Computed properties of NiSiGe (P4/mmm)

NiSiGe was built from NiSi2 (Fm-3m) by making a 2 + 2 superlattice of Si and Ge (001) planes.

We optimised the atoms and lattice with plane-wave r2SCAN in our DFT code, keeping the symmetry. For comparison we relaxed it with the hybrid HSE06 (our DFT code), PBEsol (our DFT code) and the machine-learned potential SevenNet-0.

Computing times, on virtual CPUs of a shared AMD EPYC server
Method | k-points | One run
r2SCAN (our DFT code) | 8×8×3 | 1.7 min on 1 CPU
PBEsol (our DFT code) | 8×8×3 | 64 s on 1 CPU
MVS (VASP) | 8×8×3 | not given
HSE06 (our DFT code) | 8×8×3 | 3.6 min on 6 CPUs
SevenNet-0 | n/a | 1.1 s on 1 CPU
One run is the wall time to compute the 12-atom cell from scratch, at fixed geometry with those k-points, plus any analysis of its bands, orbitals and charges, which differs between methods.

The properties listed below are for a state with no moment on Ni. HSE06 tends to make a metal's bands too wide and its moments too large, so a GGA is often nearer to measurement. The density of states is a broadened average over interpolated bands, and can be 20% or more from the value at the Fermi level itself.

{"space_group": "P4/mmm (No. 123)", "abc_angstrom": [3.898, 3.898, 11.194], "angles": [90, 90, 90], "sites": [["Ge", "4i", 0, 0.5, 0.1333], ["Si", "4i", 0, 0.5, 0.3829], ["Ni", "2g", 0, 0, 0.2718], ["Ni", "1c", 0.5, 0.5, 0], ["Ni", "1d", 0.5, 0.5, 0.5]]}

Property | r2SCAN | HSE06 | PBEsol | SevenNet-0
Formation energy (eV/atom) | −0.228 | −0.253 | −0.341 | −0.305
Volume per atom (Å³) | 14.17 | 14.13 | 14.12 | 14.52
Bulk modulus (GPa) | 138 | 137 | 139 | 124
Density of states within 0.4 eV of E_F (states/eV per atom) | 0.29 | 0.24 | 0.31 | n/a
Shear modulus (GPa) | 43 | 41 | 42 | 23
Debye temperature from elasticity (K) | 363 | 357 | 360 | 267

It has no band gap in r2SCAN. It has none in HSE06 either.

At 0 K, PBEsol finds no imaginary vibration at the zone centre.